Relaxed structures: BaSrHfTiO6

In BaSrHfTiO6, every Ti atom was replaced by Zr, Nb or Sn. Each began in the structure of BaSrHfTiO6, and the atoms and the lattice relaxed within its symmetry.

BaSrHfTiO6 (F-43m), relaxed in TPSS (VASP):
{"group": "F-43m", "cell": {"a": 8.116}, "sites": [["Ba", "4b", 0, 0, 0.5], ["Hf", "4c", 0.25, 0.25, 0.25], ["O", "24g", 0.0059, 0.25, 0.75], ["Sr", "4a", 0, 0, 0], ["Ti", "4d", 0.25, 0.25, 0.75]]}

BaSrHfTiO6 (F-43m), relaxed in LDA (SIESTA):
{"group": "F-43m", "cell": {"a": 7.984}, "sites": [["Ba", "4a", 0, 0, 0], ["Hf", "4d", 0.25, 0.25, 0.75], ["O", "24g", 0.0063, 0.25, 0.25], ["Sr", "4b", 0, 0, 0.5], ["Ti", "4c", 0.25, 0.25, 0.25]]}

BaSrHfSnO6 (F-43m), unstable to distortion according to a learned potential, relaxed in TPSS (VASP):
{"group": "F-43m", "cell": {"a": 8.275}, "sites": [["Ba", "4b", 0, 0, 0.5], ["Hf", "4d", 0.25, 0.25, 0.75], ["O", "24g", 0.0003, 0.25, 0.75], ["Sn", "4c", 0.25, 0.25, 0.25], ["Sr", "4a", 0, 0, 0]]}

BaSrHfSnO6 (F-43m), unstable to distortion according to a learned potential, relaxed in LDA (SIESTA):
{"group": "F-43m", "cell": {"a": 8.159}, "sites": [["Ba", "4b", 0, 0, 0.5], ["Hf", "4c", 0.25, 0.25, 0.25], ["O", "24g", 0.0009, 0.25, 0.25], ["Sn", "4d", 0.25, 0.25, 0.75], ["Sr", "4a", 0, 0, 0]]}

BaSrHfZrO6 (F-43m), held on the lattice of BaSrHfTiO6, relaxed in PBE (GPAW):
{"group": "F-43m", "cell": {"a": 8.168}, "sites": [["Ba", "4d", 0.25, 0.25, 0.75], ["Hf", "4b", 0, 0, 0.5], ["O", "24f", 0, 0, 0.25], ["Sr", "4c", 0.25, 0.25, 0.25], ["Zr", "4a", 0, 0, 0]]}
